Relaxed structures: TaNbSe2Te2

In TaNbSe2Te2, every Nb atom was replaced by V or W. Each began in the structure of TaNbSe2Te2, and the atoms and the lattice relaxed within its symmetry.

TaWSe2Te2 (P-6m2), relaxed in PBE+D3(BJ) (GPAW):
{"group": "P-6m2", "cell": {"a": 3.386, "c": 13.494}, "sites": [["Se", "2h", "1/3", "2/3", 0.122], ["Ta", "1d", "1/3", "2/3", 0.5], ["Te", "2g", 0, 0, 0.3535], ["W", "1a", 0, 0, 0]]}

TaVSe2Te2 (P-6m2), held on the lattice of TaNbSe2Te2, spin-polarized, relaxed in PBE+D3(BJ) (GPAW):
{"group": "P-6m2", "cell": {"a": 3.505, "c": 13.08}, "sites": [["Se", "2h", "1/3", "2/3", 0.1176], ["Ta", "1d", "1/3", "2/3", 0.5], ["Te", "2g", 0, 0, 0.3546], ["V", "1a", 0, 0, 0]]}
